Crystal record: Cr4NiP (P4/mcc)

The starting structure is that of Nb4NiP (P4/mcc), with Nb replaced by Cr.

VASP relaxed the atoms and the lattice in PBE, with PBE PAW potentials (P, Cr_pv, Ni_pv), a 520 eV cutoff, Gaussian smearing of 0.1 eV and 5×5×6 k-points along the computed cell's own vectors. The spins are collinear and spin–orbit coupling is left out, so no moment has an orbital part. An atom's moment is the part within a sphere round it, so the atoms' moments needn't add up to the cell's.

Computing times, on virtual CPUs of a shared server
Method | k-points | Work | Runs | Total CPU time
PBE (VASP) | 5×5×6 | 1 cell of 12 atoms, relaxed | 8 | 6.2 h
A total includes any relaxation, mostly from another method's geometry, and further runs for band edges, spin states, other properties or references, whose cells and meshes can differ.

The PBE formation energy is against the pure elements, each relaxed by the same method, and has no fitted corrections. In a test on known compounds, such values lay typically 0.05 eV per atom from measured enthalpies, and over 0.18 in one case of ten. It doesn't show whether the crystal is stable against other compounds.

The crystal is tetragonal (P4/mcc). Its 12-atom cell in POSCAR format:
Cr4NiP
1.0
5.457 0 0
0 5.457 0
0 0 4.6327
P Cr Ni
2 8 2
Direct
0.5 0.5 0.25
0.5 0.5 0.75
0.6411 0.1508 0.5
0.3589 0.8492 0.5
0.8492 0.6411 0.5
0.1508 0.3589 0.5
0.3589 0.1508 0
0.6411 0.8492 0
0.1508 0.6411 0
0.8492 0.3589 0
0 0 0.25
0 0 0.75

Spin moments in μB, in the same order of atoms:
PBE: 0.00 0.00 0.00 0.00 0.00 0.00 0.00 0.00 0.00 0.00 0.00 0.00

Net spin moment of the 12-atom cell: PBE gives 0.00 μB
Formation energy: PBE gives −0.069 eV/atom
Volume: PBE gives 11.50 Å³ per atom

In PBE the state given has no atom with a moment of 0.1 μB or more, and no gap or one of under 0.1 eV. Its spins started with sizes of 3 μB on Cr and 1.5 μB on Ni. The crystal was first relaxed from a start with parallel spins, and two other patterns of signs were then tried at that geometry. Both ended with much the same moments as the first. An order that wasn't tried may lie lower. The relaxation kept the symmetry of the atoms and their starting spins. Any distortions of under 0.02 Å were then averaged out.